Relaxed structures: Pd2Ni2SiGe3

In Pd2Ni2SiGe3, one Si atom in 4 was replaced by Al or As. All runs used one cell of 32 atoms, in which the atoms and the lattice relaxed.

Pd2Ni2SiGe3 (Pm), relaxed in r2SCAN:
{"group": "Pm", "cell": {"a": 5.5, "b": 3.468, "c": 6.05, "beta": 90.3}, "sites": [["Ge", "1a", 0.2098, 0, 0.5783], ["Ge", "1a", 0.6678, 0, 0.9208], ["Ge", "1b", 0.7867, 0.5, 0.4208], ["Ni", "1a", 0.4993, 0, 0.2969], ["Ni", "1b", 0.4921, 0.5, 0.6996], ["Pd", "1a", 0.0111, 0, 0.1928], ["Pd", "1b", 0.0033, 0.5, 0.8099], ["Si", "1b", 0.3297, 0.5, 0.0808]]}

Pd2Ni2SiGe3 (Pm), relaxed in PBEsol:
{"group": "Pm", "cell": {"a": 5.484, "b": 3.455, "c": 5.995, "beta": 90.36}, "sites": [["Ge", "1a", 0.2072, 0, 0.5796], ["Ge", "1a", 0.6675, 0, 0.9189], ["Ge", "1b", 0.7897, 0.5, 0.4196], ["Ni", "1a", 0.5009, 0, 0.3004], ["Ni", "1b", 0.4909, 0.5, 0.6961], ["Pd", "1a", 0.0129, 0, 0.1906], ["Pd", "1b", 0.0012, 0.5, 0.8118], ["Si", "1b", 0.3296, 0.5, 0.083]]}

Al substituting for Si in Pd2Ni2SiGe3 (Pm), 1 in 4, relaxed in r2SCAN:
32
Lattice="-5.5042 0 6.0361 5.5349 0 6.0645 5.5196 6.9276 0.0142" pbc="T T T"
Ni 2.706 1.732 1.827
Ni 2.72 5.191 1.838
Ge 1.158 3.467 2.57
Ge 6.678 6.925 2.585
Ge -1.156 1.732 3.537
Ge 4.401 5.208 3.482
Ge 4.282 1.732 3.554
Ni 2.798 3.597 4.216
Ni 8.317 6.794 4.23
Ni 2.763 6.899 4.253
Pd 0.058 3.478 4.89
Pd 5.597 3.451 4.896
Pd 5.577 6.914 4.904
Al 1.839 1.732 5.521
Si 1.826 5.197 5.587
Si 7.345 5.195 5.601
Ge -1.82 0.005 6.525
Ge 3.698 0.001 6.534
Ge -1.82 3.459 6.525
Ge 3.698 3.463 6.534
Pd -0.004 1.732 7.236
Pd 5.567 1.732 7.225
Pd 0.033 5.2 7.194
Pd 5.552 5.192 7.208
Ni 2.767 1.732 7.924
Ni 2.736 5.2 7.888
Ge 1.181 0.014 8.593
Ge 1.181 3.45 8.593
Ge 4.416 5.184 9.533
Ni 2.778 3.492 10.303
Pd 0.092 0.013 10.932
Si 1.842 1.732 11.599

Al substituting for Si in Pd2Ni2SiGe3 (Pm), 1 in 4, relaxed in PBEsol:
32
Lattice="-5.482 0 5.9799 5.5194 0 6.0143 5.5007 6.9042 0.0172" pbc="T T T"
Ni 2.692 1.726 1.84
Ni 2.705 5.177 1.838
Ge 1.144 3.454 2.541
Ge 6.645 6.902 2.558
Ge -1.134 1.726 3.513
Ge 4.3 1.726 3.529
Ge 4.395 5.191 3.462
Ni 2.8 3.572 4.163
Ni 8.3 6.784 4.18
Ni 2.764 6.88 4.2
Pd 5.59 3.447 4.867
Pd 0.066 3.474 4.859
Pd 5.567 6.882 4.876
Al 1.834 1.726 5.461
Si 1.823 5.177 5.524
Si 7.324 5.179 5.541
Ge -1.814 0.003 6.48
Ge 3.69 0.003 6.49
Ge -1.814 3.449 6.48
Ge 3.69 3.449 6.49
Pd 0.026 5.183 7.123
Pd 5.527 5.174 7.14
Pd -0.014 1.726 7.157
Pd 5.541 1.726 7.153
Ni 2.724 5.179 7.835
Ni 2.756 1.726 7.874
Ge 1.169 0.015 8.51
Ge 1.169 3.437 8.51
Ge 4.413 5.165 9.459
Ni 2.783 3.476 10.197
Pd 0.108 0.005 10.847
Si 1.841 1.726 11.486

As substituting for Si in Pd2Ni2SiGe3 (Pm), 1 in 4, relaxed in r2SCAN:
32
Lattice="-5.4675 0 6.0272 5.4868 0 6.0454 5.4772 7.0448 0.0091" pbc="T T T"
Ni 2.695 1.761 1.805
Ni 2.69 5.301 1.809
Ge 1.17 3.527 2.524
Ge 6.647 7.04 2.533
Ge -1.152 1.761 3.512
Ge 4.308 1.761 3.509
Ge 4.299 5.276 3.511
Ni -2.734 0.024 4.245
Ni 2.759 3.574 4.24
Ni 8.237 6.993 4.249
Pd 5.544 3.517 4.882
Pd 0.036 3.574 4.851
Pd 5.513 6.993 4.861
As 1.826 1.761 5.528
Si 1.823 5.301 5.541
Si 7.3 5.266 5.55
Ge -1.825 3.535 6.526
Ge 3.652 7.032 6.535
Ge 3.699 3.548 6.553
Ge 9.176 7.02 6.562
Pd -0.01 1.761 7.214
Pd 5.502 1.761 7.194
Pd 0.034 5.276 7.186
Pd 5.511 5.291 7.195
Ni 2.7 5.266 7.846
Ni 2.725 1.761 7.865
Ge 1.165 0.007 8.579
Ge 1.165 3.515 8.579
Ge 4.308 5.291 9.548
Ni 2.753 3.498 10.29
Pd 0.077 0.006 10.909
Si 1.826 1.761 11.587

As substituting for Si in Pd2Ni2SiGe3 (Pm), 1 in 4, relaxed in PBEsol:
32
Lattice="-5.4454 0 5.9616 5.4725 0 5.9868 5.4589 7.0246 0.0126" pbc="T T T"
Ni 2.679 1.756 1.809
Ni 2.675 5.284 1.818
Ge 1.149 3.516 2.491
Ge 6.608 7.021 2.503
Ge -1.13 1.756 3.485
Ge 4.309 1.756 3.486
Ge 4.311 5.264 3.486
Ni -2.711 0.017 4.176
Ni 2.761 3.566 4.175
Ni 8.22 6.971 4.187
Pd 5.539 3.506 4.848
Pd 0.053 3.555 4.821
Pd 5.512 6.982 4.833
As 1.833 1.756 5.458
Si 1.819 5.283 5.471
Si 7.278 5.254 5.484
Ge -1.818 3.524 6.471
Ge 3.685 3.538 6.502
Ge 3.641 7.013 6.484
Ge 9.144 6.999 6.515
Pd -0.015 1.756 7.116
Pd 5.475 1.756 7.111
Pd 0.027 5.261 7.1
Pd 5.485 5.276 7.113
Ni 2.712 1.756 7.809
Ni 2.688 5.253 7.792
Ge 1.15 0.009 8.481
Ge 1.15 3.503 8.481
Ge 4.324 5.273 9.46
Ni 2.761 3.495 10.162
Pd 0.093 0.006 10.81
Si 1.828 1.756 11.45
